Relaxed structures: WMo2Co2

In WMo2Co2, every Co atom was replaced by Ni, Ru or Pt. Each began in the structure of WMo2Co2, and the atoms and the lattice relaxed within its symmetry.

WMo2Co2 (I4mm), spin-polarized, relaxed in r2SCAN (VASP):
{"group": "I4mm", "cell": {"a": 3.121, "c": 14.096}, "sites": [["Co", "2a", 0, 0, 0.1936], ["Co", "2a", 0, 0, 0.6065], ["Mo", "2a", 0, 0, 0.3994], ["Mo", "2a", 0, 0, 0.7879], ["W", "2a", 0, 0, 0.0125]]}

WMo2Ni2 (I4mm), relaxed in PBEsol (Quantum ESPRESSO):
{"group": "I4mm", "cell": {"a": 3.108, "c": 13.856}, "sites": [["Mo", "2a", 0, 0, 0.3993], ["Mo", "2a", 0, 0, 0.7884], ["Ni", "2a", 0, 0, 0.1937], ["Ni", "2a", 0, 0, 0.6064], ["W", "2a", 0, 0, 0.0122]]}

WMo2Ru2 (I4mm), unstable to distortion according to a learned potential, relaxed in PBEsol (Quantum ESPRESSO):
{"group": "I4mm", "cell": {"a": 3.098, "c": 15.512}, "sites": [["Mo", "2a", 0, 0, 0.3993], ["Mo", "2a", 0, 0, 0.7965], ["Ru", "2a", 0, 0, 0.2105], ["Ru", "2a", 0, 0, 0.5915], ["W", "2a", 0, 0, 0.0021]]}

WMo2Pt2 (I4mm), relaxed in PBEsol (Quantum ESPRESSO):
{"group": "I4mm", "cell": {"a": 3.255, "c": 14.428}, "sites": [["Mo", "2a", 0, 0, 0.3995], ["Mo", "2a", 0, 0, 0.7959], ["Pt", "2a", 0, 0, 0.2015], ["Pt", "2a", 0, 0, 0.5989], ["W", "2a", 0, 0, 0.0042]]}

WMo2Pt2 (I4mm), held on the lattice of WMo2Co2, relaxed in r2SCAN (VASP):
{"group": "I4mm", "cell": {"a": 3.121, "c": 14.096}, "sites": [["Mo", "2a", 0, 0, 0.3992], ["Mo", "2a", 0, 0, 0.7973], ["Pt", "2a", 0, 0, 0.2017], ["Pt", "2a", 0, 0, 0.5992], ["W", "2a", 0, 0, 0.0026]]}

WMo2Pt2 (I4mm), held on the lattice of WMo2Co2, relaxed in PBEsol (Quantum ESPRESSO):
{"group": "I4mm", "cell": {"a": 3.093, "c": 13.927}, "sites": [["Mo", "2a", 0, 0, 0.3989], ["Mo", "2a", 0, 0, 0.7977], ["Pt", "2a", 0, 0, 0.2017], ["Pt", "2a", 0, 0, 0.5996], ["W", "2a", 0, 0, 0.0021]]}
